Relaxed structures: ScGa2AlO6

A uniaxial stress strained ScGa2AlO6 along [11-20]. Positive strain is tensile. The atoms and the rest of the lattice relaxed, so that the only stress is the imposed one.

ScGa2AlO6 (R3), -1% uniaxial strain along [11-20], relaxed in PBE (VASP):
10
Lattice="2.526 -4.5443 -1.4848 0.0067 -4.5332 2.947 -2.5123 -4.5367 -1.4846" pbc="T T T"
O -0.919 -7.967 -1.571
O 0.648 -5.707 -1.628
O 1.801 -7.958 -0.052
Al 0.017 -11.594 -0.026
Ga 0.01 -8.746 -0.008
Ga 0.013 -4.821 -0.017
Sc 0.008 -1.915 0.005
O -1.688 -5.703 0.237
O 1.063 -5.701 1.361
O -0.85 -7.959 1.586

ScGa2AlO6 (R3), -0.5% uniaxial strain along [11-20], relaxed in PBE (VASP):
10
Lattice="2.5356 -4.5365 -1.4779 0.0037 -4.5306 2.9439 -2.5281 -4.5323 -1.4778" pbc="T T T"
O -0.929 -7.956 -1.561
O 0.648 -5.699 -1.619
Al 0.009 -11.582 -0.014
Ga 0.005 -8.736 -0.004
O 1.806 -7.951 -0.046
Ga 0.007 -4.818 -0.009
Sc 0.004 -1.911 0.003
O -1.701 -5.697 0.241
O 1.066 -5.696 1.363
O -0.86 -7.951 1.588

ScGa2AlO6 (R3), +0.5% uniaxial strain along [11-20], relaxed in PBE (VASP):
10
Lattice="2.5544 -4.5214 -1.465 -0.003 -4.5257 2.9381 -2.5602 -4.5247 -1.465" pbc="T T T"
O 0.646 -5.685 -1.602
O -0.95 -7.934 -1.541
Al -0.007 -11.559 0.009
Ga -0.004 -8.716 0.003
O 1.816 -7.937 -0.036
Ga -0.006 -4.812 0.006
Sc -0.003 -1.905 -0.002
O -1.729 -5.686 0.247
O 1.072 -5.687 1.366
O -0.88 -7.937 1.591

ScGa2AlO6 (R3), +1% uniaxial strain along [11-20], relaxed in PBE (VASP):
10
Lattice="2.5634 -4.5137 -1.459 -0.0067 -4.5231 2.9352 -2.5766 -4.5213 -1.4588" pbc="T T T"
O 0.644 -5.677 -1.594
O -0.96 -7.923 -1.532
Al -0.017 -11.548 0.02
Ga -0.01 -8.706 0.006
O 1.821 -7.93 -0.032
Ga -0.013 -4.809 0.013
Sc -0.007 -1.902 -0.004
O -1.743 -5.681 0.25
O 1.075 -5.683 1.367
O -0.89 -7.93 1.592

ScGa2AlO6 (R3), +1% uniaxial strain along [11-20], other dimensions held, relaxed in PBE (VASP):
10
Lattice="2.57 -4.527 -1.4691 0 -4.527 2.9382 -2.57 -4.527 -1.4691" pbc="T T T"
O 0.654 -5.689 -1.607
O -0.95 -7.937 -1.546
Al 0.001 -11.568 0.004
Ga 0.002 -8.721 -0.004
O 1.831 -7.945 -0.041
Ga -0.003 -4.819 0.004
Sc -0.004 -1.908 -0.005
O -1.735 -5.688 0.243
O 1.083 -5.691 1.364
O -0.878 -7.94 1.587
